Relaxed structures: ScInAlGaN4

Biaxial strain was applied to ScInAlGaN4 in the (010) plane. Positive strain is tensile. Indices refer to the conventional cell of the ordered crystal (Imma). The atoms and the rest of the lattice relaxed, so that the only stress is the imposed one.

ScInAlGaN4 (Imma), -1.6% biaxial strain in the (010) plane, relaxed in PBEsol (VASP):
{"group": "Imma", "cell": {"a": 6.039, "b": 6.284, "c": 8.539}, "sites": [["Al", "4d", 0.25, 0.25, 0.75], ["Ga", "4b", 0, 0, 0.5], ["In", "4c", 0.25, 0.25, 0.25], ["N", "8h", 0, 0.0242, 0.7428], ["N", "8i", 0.2452, 0.25, 0.5096], ["Sc", "4a", 0, 0, 0]]}

ScInAlGaN4 (Imma), -0.8% biaxial strain in the (010) plane, relaxed in PBEsol (VASP):
{"group": "Imma", "cell": {"a": 6.088, "b": 6.253, "c": 8.609}, "sites": [["Al", "4d", 0.25, 0.25, 0.75], ["Ga", "4b", 0, 0, 0.5], ["In", "4c", 0.25, 0.25, 0.25], ["N", "8h", 0, 0.0237, 0.7431], ["N", "8i", 0.2449, 0.25, 0.5098], ["Sc", "4a", 0, 0, 0]]}

ScInAlGaN4 (Imma), +0.8% biaxial strain in the (010) plane, relaxed in PBEsol (VASP):
{"group": "Imma", "cell": {"a": 6.186, "b": 6.199, "c": 8.748}, "sites": [["Al", "4d", 0.25, 0.25, 0.75], ["Ga", "4a", 0, 0, 0], ["In", "4c", 0.25, 0.25, 0.25], ["N", "8h", 0, 0.0227, 0.7563], ["N", "8i", 0.2443, 0.25, 0.9898], ["Sc", "4b", 0, 0, 0.5]]}

ScInAlGaN4 (Imma), +1.6% biaxial strain in the (010) plane, relaxed in PBEsol (VASP):
{"group": "Imma", "cell": {"a": 6.175, "b": 6.235, "c": 8.817}, "sites": [["Al", "4b", 0, 0, 0.5], ["Ga", "4d", 0.25, 0.25, 0.75], ["In", "4a", 0, 0, 0], ["N", "8h", 0, 0.006, 0.7395], ["N", "8i", 0.2278, 0.25, 0.506], ["Sc", "4c", 0.25, 0.25, 0.25]]}

ScInAlGaN4 (Imma), +1.6% biaxial strain in the (010) plane, other dimensions held, relaxed in PBEsol (VASP):
{"group": "Imma", "cell": {"a": 6.225, "b": 6.235, "c": 8.817}, "sites": [["Al", "4b", 0, 0, 0.5], ["Ga", "4d", 0.25, 0.25, 0.75], ["In", "4a", 0, 0, 0], ["N", "8h", 0, 0.0055, 0.7398], ["N", "8i", 0.2275, 0.25, 0.5063], ["Sc", "4c", 0.25, 0.25, 0.25]]}
